Relaxed structures: Mn2CoSb

One point defect at a time was put into Mn2CoSb: Mn-on-Co antisite; Sb-on-Co antisite; Sb vacancy. The perfect cell has 32 atoms. Its lattice was held, and the atoms relaxed.

A neutral Mn-on-Co antisite in Mn2CoSb (F-43m), 32-atom cell, spin-polarized, relaxed in PBEsol (doubtful):
{"group": "F-43m", "cell": {"a": 11.799}, "sites": [["Co", "4c", 0.25, 0.25, 0.25], ["Co", "24f", 0, 0, 0.2508], ["Mn", "4a", 0, 0, 0], ["Mn", "4b", 0, 0, 0.5], ["Mn", "4d", 0.25, 0.25, 0.75], ["Mn", "16e", 0.1243, 0.1243, 0.6243], ["Mn", "16e", 0.1253, 0.1253, 0.1253], ["Mn", "24g", 0.0023, 0.25, 0.75], ["Sb", "16e", 0.1236, 0.1236, 0.8764], ["Sb", "16e", 0.1252, 0.1252, 0.3748]]}

A neutral Sb-on-Co antisite in Mn2CoSb (F-43m), 32-atom cell, spin-polarized, relaxed in PBEsol (doubtful):
{"group": "F-43m", "cell": {"a": 11.799}, "sites": [["Co", "4c", 0.25, 0.25, 0.25], ["Co", "24f", 0, 0, 0.2545], ["Mn", "4a", 0, 0, 0], ["Mn", "4b", 0, 0, 0.5], ["Mn", "16e", 0.1224, 0.1224, 0.6224], ["Mn", "16e", 0.1271, 0.1271, 0.1271], ["Mn", "24g", 0.0065, 0.25, 0.75], ["Sb", "4d", 0.25, 0.25, 0.75], ["Sb", "16e", 0.1153, 0.1153, 0.8847], ["Sb", "16e", 0.1263, 0.1263, 0.3737]]}

A neutral Sb vacancy in Mn2CoSb (F-43m), 32-atom cell, spin-polarized, relaxed in PBEsol (doubtful):
{"group": "F-43m", "cell": {"a": 11.799}, "sites": [["Co", "16e", 0.1223, 0.1223, 0.3777], ["Co", "16e", 0.1303, 0.1303, 0.8697], ["Mn", "4c", 0.25, 0.25, 0.25], ["Mn", "4d", 0.25, 0.25, 0.75], ["Mn", "16e", 0.0677, 0.0677, 0.0677], ["Mn", "16e", 0.128, 0.128, 0.628], ["Mn", "24f", 0, 0, 0.2506], ["Sb", "4b", 0, 0, 0.5], ["Sb", "24g", 0.0096, 0.25, 0.25]]}
